Crystal record: Fe4Co6NiPd5 (P-1)

This crystal was modelled from Fe2Co3Ni3 (C2/m; itself made from Ni3Fe by substitution) by replacing 83.3% of the Ni by Pd in an ordered pattern.

Method
PBEsol: plane-wave DFT, gave the structure
HSE06: hybrid DFT, at the PBEsol geometry
MACE-MPA-0: machine-learned potential, relaxed for itself

Computing times, on virtual CPUs of a shared AMD EPYC server
Method | k-points | One run
PBEsol | 8×8×4 | 2.4 min on 4 CPUs
HSE06 | 8×8×4 | 14 min on 16 CPUs
HISS | 8×8×4 | 14 min on 16 CPUs
MACE-MPA-0 | n/a | under 1 s on 1 CPU
One run is the wall time to compute the 16-atom cell from scratch, at fixed geometry with those k-points, plus any analysis of its bands, orbitals and charges, which differs between methods.

HSE06 tends to make a metal's bands too wide and its moments too large, so a GGA is often nearer to measurement. The spins were started parallel, and another order may lie lower.

Structure
data_Fe4Co6NiPd5
_symmetry_space_group_name_H-M 'P-1'
_symmetry_Int_Tables_number 2
_cell_length_a 5.155
_cell_length_b 5.156
_cell_length_c 8.519
_cell_angle_alpha 97.97
_cell_angle_beta 90.81
_cell_angle_gamma 119.7
loop_
_atom_site_label
_atom_site_fract_x
_atom_site_fract_y
_atom_site_fract_z
Fe1 0.2441 0.504 0.4925
Fe2 0.7424 0.0026 0.4939
Co1 0.8772 0.2477 0.2506
Co2 0.378 0.7439 0.2423
Co3 0 0.5 0
Co4 0.5 0 0
Pd1 0.1195 0.2556 0.7429
Pd2 0.3842 0.2482 0.2566
Pd3 0 0 0
Ni1 0.5 0.5 0

Properties
Property | Method and value
Formation energy (eV/atom) | PBEsol gives 0.088, MACE-MPA-0 gives 0.073
Spin moment per atom (μB) | PBEsol gives 1.46, HSE06 gives 1.70
Volume per atom (Å³) | PBEsol gives 12.12, MACE-MPA-0 gives 12.91
Bulk modulus (GPa) | MACE-MPA-0 gives 170

It has no band gap in PBEsol, and the states at the Fermi level are mainly Co d and Fe d. It has none in HSE06 or HISS either. r2SCAN in a DFT program has no result, as its relaxation didn't settle in 14 steps.

Stability
At 0 K, MACE-MPA-0 finds no imaginary vibration in a supercell of 64 atoms. In PBEsol it is unstable against its elements.